Relaxed structures: ZnAs

Films of ZnAs with (001) faces were cut to different thicknesses. Each has the bulk's composition, and bare surfaces. The in-plane lattice was held at the bulk's, and all atoms relaxed.

The (001) surface of ZnAs (Pbca), 3.8 Å film, relaxed in PBE (Quantum ESPRESSO):
8
Lattice="5.7448 0 0 0 7.3241 0 0 0 15.0408" pbc="T T F"
As 0.732 3.316 6.534
As 2.14 6.978 6.534
Zn 5.555 1.208 7.17
Zn 3.062 4.87 7.17
Zn 2.683 2.454 7.871
Zn 0.19 6.116 7.871
As 3.604 0.346 8.507
As 5.013 4.008 8.507

The (001) surface of ZnAs (Pbca), 7.6 Å film, relaxed in PBE (Quantum ESPRESSO):
16
Lattice="5.7448 0 0 0 7.3241 0 0 0 18.8634" pbc="T T F"
As 0.754 3.229 6.614
As 2.118 6.891 6.614
Zn 0.096 0.981 7.208
Zn 2.776 4.643 7.208
As 3.651 0.557 8.307
As 4.966 4.219 8.307
Zn 2.199 2.558 8.671
Zn 0.673 6.22 8.671
Zn 5.072 2.558 10.192
Zn 3.546 6.22 10.192
As 0.778 0.557 10.556
As 2.094 4.219 10.556
Zn 2.968 0.981 11.655
Zn 5.649 4.643 11.655
As 3.627 3.229 12.249
As 4.99 6.891 12.249

The (001) surface of ZnAs (Pbca), 11.5 Å film, relaxed in PBE (Quantum ESPRESSO):
24
Lattice="5.7448 0 0 0 7.3241 0 0 0 22.6859" pbc="T T F"
As 0.755 3.259 6.592
As 2.117 6.921 6.592
Zn 0.093 1.028 7.203
Zn 2.779 4.69 7.203
As 3.635 0.561 8.304
As 4.982 4.223 8.304
Zn 2.292 2.594 8.609
Zn 0.58 6.256 8.609
Zn 5.417 2.787 10.292
Zn 3.201 6.449 10.292
As 0.806 0.551 10.572
As 2.067 4.213 10.572
As 3.678 3.111 12.114
As 4.939 6.773 12.114
Zn 2.544 0.875 12.394
Zn 0.328 4.537 12.394
Zn 5.164 1.068 14.077
Zn 3.453 4.73 14.077
As 0.762 3.101 14.382
As 2.11 6.763 14.382
Zn 2.966 2.634 15.483
Zn 5.651 6.296 15.483
As 3.628 0.403 16.094
As 4.989 4.065 16.094
